Relaxed structures: BiTaSe4

Biaxial strain was applied to BiTaSe4 in the (0001) plane. Positive strain is tensile. The atoms and the rest of the lattice relaxed, so that the only stress is the imposed one.

BiTaSe4 (P-6m2), -1.5% biaxial strain in the (0001) plane, relaxed in PBE+D3(BJ) (GPAW):
{"group": "P-6m2", "cell": {"a": 3.503, "c": 13.319}, "sites": [["Bi", "1c", "1/3", "2/3", 0], ["Se", "2g", 0, 0, 0.1535], ["Se", "2h", "1/3", "2/3", 0.3756], ["Ta", "1b", 0, 0, 0.5]]}

BiTaSe4 (P-6m2), -0.75% biaxial strain in the (0001) plane, relaxed in PBE+D3(BJ) (GPAW):
{"group": "P-6m2", "cell": {"a": 3.529, "c": 13.264}, "sites": [["Bi", "1c", "1/3", "2/3", 0], ["Se", "2g", 0, 0, 0.1529], ["Se", "2h", "1/3", "2/3", 0.3757], ["Ta", "1b", 0, 0, 0.5]]}

BiTaSe4 (P-6m2), +0.75% biaxial strain in the (0001) plane, relaxed in PBE+D3(BJ) (GPAW):
{"group": "P-6m2", "cell": {"a": 3.583, "c": 13.131}, "sites": [["Bi", "1c", "1/3", "2/3", 0], ["Se", "2g", 0, 0, 0.1521], ["Se", "2h", "1/3", "2/3", 0.3757], ["Ta", "1b", 0, 0, 0.5]]}

BiTaSe4 (P-6m2), +1.5% biaxial strain in the (0001) plane, relaxed in PBE+D3(BJ) (GPAW):
{"group": "P-6m2", "cell": {"a": 3.609, "c": 13.045}, "sites": [["Bi", "1c", "1/3", "2/3", 0], ["Se", "2g", 0, 0, 0.152], ["Se", "2h", "1/3", "2/3", 0.3755], ["Ta", "1b", 0, 0, 0.5]]}

BiTaSe4 (P-6m2), +1.5% biaxial strain in the (0001) plane, other dimensions held, relaxed in PBE+D3(BJ) (GPAW):
{"group": "P-6m2", "cell": {"a": 3.609, "c": 13.202}, "sites": [["Bi", "1c", "1/3", "2/3", 0], ["Se", "2g", 0, 0, 0.1507], ["Se", "2h", "1/3", "2/3", 0.3768], ["Ta", "1b", 0, 0, 0.5]]}
